Crystal record: Sr2IrGe (Amm2)

The starting structure is a calculated one from the Open Quantum Materials Database.

Structure relaxed by r2SCAN in our DFT code. Relaxed separately: PBEsol (our DFT code).

Computing times, on virtual CPUs of a shared AMD EPYC server
Method | k-points | One run
r2SCAN (our DFT code) | 9×9×9 | 79 s on 1 CPU
PBEsol (our DFT code) | 9×9×9 | 50 s on 1 CPU
rSCAN (VASP) | 9×9×9 | not given
OFR2 (VASP) | 9×9×9 | not given
HSE06 (our DFT code) | 7×7×7 | 77 s on 4 CPUs
One run is the wall time to compute the 4-atom cell from scratch, at fixed geometry with those k-points, plus any analysis of its bands, orbitals and charges, which differs between methods.

The plasma energy is the unscreened one, from the bands' slopes on the Fermi surface, which was sampled on a fine grid of its own, and not on the k-mesh. It is not the plasmon's energy, which is shifted by transitions between bands. Among metals that have been measured, Drude fits to optical data mostly come within 10% of such values for simple and noble metals. They are up to about 40% lower for transition metals and their compounds, and lower still for strongly correlated ones. The mean over directions is a root mean square. Spin-orbit coupling can matter with Ir: in tests on metals with 5d elements, it lowered the plasma energy by 5% typically and 17% at most. The resistivity is only the part that phonons cause in a perfect, ordered crystal, by the Boltzmann equation with harmonic phonons and no thermal expansion. In tests, half of 74 compounds measured 1.1 to 2 times r2SCAN's value, or 1.2 to 2.1 times PBEsol's, in part from their defects. A quarter measured more, carbides often several times as much, and a few about a third less than was computed. Spin-orbit coupling is left out, and can matter with Ir: in tests with Ta, W, Re, Ir and Pt, leaving it out put the resistivity 4 to 36% low. The mean over directions is the inverse of the mean conductivity, and is near a polycrystal's value.

The crystal is orthorhombic (Amm2). Its primitive cell in fractional coordinates:
a, b, c = 4.326, 5.929, 5.929 Å; α, β, γ = 47.7°, 90°, 90°
Ge 0.5 0.4033 0.4033
Sr 0 0.9995 0.9995
Sr 0.5 0.7107 0.7107
Ir 0 0.3052 0.3052

Formation energy (eV/atom): r2SCAN gives −0.549, PBEsol gives −0.445
Volume per atom (Å³): r2SCAN gives 28.12, PBEsol gives 27.23
Resistivity from phonons at 300 K (mean over directions), in μΩ cm: r2SCAN gives 33.5, PBEsol gives 37.6
Drude plasma energy (mean over directions), in eV: r2SCAN gives 3.47, PBEsol gives 3.26

It has no band gap in r2SCAN. It has none in HSE06 either.

At 0 K, r2SCAN finds no imaginary vibration in a supercell of 108 atoms.